Orthorhombic TiWCoCu from first principles

This crystal was modelled from TiWCoPt (Pmmm; itself made from TiCo3 by substitution) by replacing Pt by Cu.

Method
Our DFT code relaxed the cell in r2SCAN, with our DFT code's soft PAW datasets, plane waves to 500 eV, Gaussian smearing of 0.1 eV. A copy was also relaxed with the hybrid HSE06 (our DFT code) and PBEsol (our DFT code).

Computing times, on virtual CPUs of a shared AMD EPYC server
Method | k-points | One run
r2SCAN (our DFT code) | 10×9×9 | 28 s on 1 CPU
r2SCAN (VASP) | 10×9×9 | not given
PBEsol (our DFT code) | 10×9×9 | 29 s on 1 CPU
OFR2 (VASP) | 10×9×9 | not given
r2SCAN (our DFT code, second run) | 10×9×9 | 25 s on 1 CPU
HSE06 (our DFT code) | 8×7×7 | 44 s on 2 CPUs
HISS (our DFT code) | 8×7×7 | 53 s on 2 CPUs
One run is the wall time to compute the 4-atom cell from scratch, at fixed geometry with those k-points, plus any analysis of its bands, orbitals and charges, which differs between methods.

The properties listed below are for a state with no moment on Co. HSE06 tends to make a metal's bands too wide and its moments too large, so a GGA is often nearer to measurement. The density of states is a broadened average over interpolated bands, and can be 20% or more from the value at the Fermi level itself.

Structure
data_TiWCoCu
_symmetry_space_group_name_H-M 'Pmmm'
_symmetry_Int_Tables_number 47
_cell_length_a 3.559
_cell_length_b 3.757
_cell_length_c 3.936
_cell_angle_alpha 90
_cell_angle_beta 90
_cell_angle_gamma 90
loop_
_atom_site_label
_atom_site_fract_x
_atom_site_fract_y
_atom_site_fract_z
Ti1 0 0 0
Co1 0 0.5 0.5
W1 0.5 0 0.5
Cu1 0.5 0.5 0

Stability
At 0 K, r2SCAN finds no imaginary vibration at the zone centre, though the machine-learned potential MACE-MPA-0 finds it unstable, with imaginary vibration in a supercell of 32 atoms (down to 47i cm⁻¹). In r2SCAN it is unstable against its elements.

Properties
Formation energy (eV/atom): r2SCAN gives 0.119, HSE06 gives 0.328, PBEsol gives 0.018
Volume per atom (Å³): r2SCAN gives 13.16, HSE06 gives 13.14, PBEsol gives 12.95
Bulk modulus (GPa): HSE06 gives 214, PBEsol gives 220
Density of states at E_F (states/eV per atom): r2SCAN gives 0.84, HSE06 gives 0.62, PBEsol gives 0.88

It has no band gap in r2SCAN, and the states at the Fermi level are mainly Co d and W d. It has none in HSE06 or HISS either. The force field EAM has no result, as it relaxes the parent to another structure.